Relaxed structures: HgTe

In HgTe, one Hg atom in 16 was replaced by Cu, Zn or Au. All runs used one cell of 32 atoms, in which the atoms and the lattice relaxed.

Cu substituting for Hg in HgTe (F-43m), 1 in 16, relaxed in PBEsol (Quantum ESPRESSO):
{"group": "I-43m", "cell": {"a": 12.941}, "sites": [["Cu", "2a", 0, 0, 0], ["Hg", "6b", 0, 0, 0.5], ["Hg", "24g", 0.0032, 0.2459, 0.2459], ["Te", "8c", 0.1141, 0.1141, 0.1141], ["Te", "24g", 0.1252, 0.3738, 0.3738]]}

Zn substituting for Hg in HgTe (F-43m), 1 in 16, relaxed in PBEsol (Quantum ESPRESSO):
{"group": "I-43m", "cell": {"a": 12.994}, "sites": [["Hg", "6b", 0, 0, 0.5], ["Hg", "24g", 0.0002, 0.2474, 0.7526], ["Te", "8c", 0.1181, 0.1181, 0.1181], ["Te", "24g", 0.124, 0.3738, 0.3738], ["Zn", "2a", 0, 0, 0]]}

Au substituting for Hg in HgTe (F-43m), 1 in 16, relaxed in PBEsol (Quantum ESPRESSO):
{"group": "I-43m", "cell": {"a": 13.001}, "sites": [["Au", "2a", 0, 0, 0], ["Hg", "6b", 0, 0, 0.5], ["Hg", "24g", 0.0031, 0.2484, 0.2484], ["Te", "8c", 0.1199, 0.1199, 0.1199], ["Te", "24g", 0.125, 0.125, 0.626]]}
